Relaxed structures: BaTiO3

In BaTiO3, a fraction x of the Ba atoms was replaced by Pb. Every composition used one cell of 10 atoms with 2 of these sites, and the atoms and the lattice relaxed.

BaPbTi2O6 (R3m), unstable to distortion according to a learned potential, relaxed in optB88-vdW (SIESTA):
{"group": "R3m", "cell": {"a": 5.662, "c": 13.982}, "sites": [["Ba", "3a", 0, 0, 0.9991], ["O", "9b", 0.001, 0.5005, 0.0101], ["O", "9b", 0.1685, 0.3371, 0.8406], ["Pb", "3a", 0, 0, 0.4902], ["Ti", "3a", 0, 0, 0.243], ["Ti", "3a", 0, 0, 0.7444]]}

PbTiO3 (R3m), relaxed in optB88-vdW (SIESTA):
{"group": "R3m", "cell": {"a": 5.616, "c": 6.956}, "sites": [["O", "9b", 0.1679, 0.3357, 0.3536], ["Pb", "3a", 0, 0, 0.98], ["Ti", "3a", 0, 0, 0.4882]]}
